Relaxed structures: Ga2SbBr

In Ga2SbBr, every Ga atom was replaced by Al or In. Each began in the structure of Ga2SbBr, and the atoms and the lattice relaxed within its symmetry.

Ga2SbBr (P-6m2), unstable to distortion according to a learned potential, relaxed in rev-vdW-DF2 (VASP):
{"group": "P-6m2", "cell": {"a": 3.72, "c": 20.055}, "sites": [["Br", "2g", 0, 0, 0.3161], ["Ga", "2h", "1/3", "2/3", 0.4029], ["Ga", "2i", "2/3", "1/3", 0.0611], ["Sb", "2h", "1/3", "2/3", 0.1471]]}

Al2SbBr (P-6m2), held on the lattice of Ga2SbBr, relaxed in rev-vdW-DF2 (VASP):
{"group": "P-6m2", "cell": {"a": 3.719, "c": 20.064}, "sites": [["Al", "2h", "1/3", "2/3", 0.403], ["Al", "2i", "2/3", "1/3", 0.0638], ["Br", "2g", 0, 0, 0.3157], ["Sb", "2h", "1/3", "2/3", 0.1508]]}
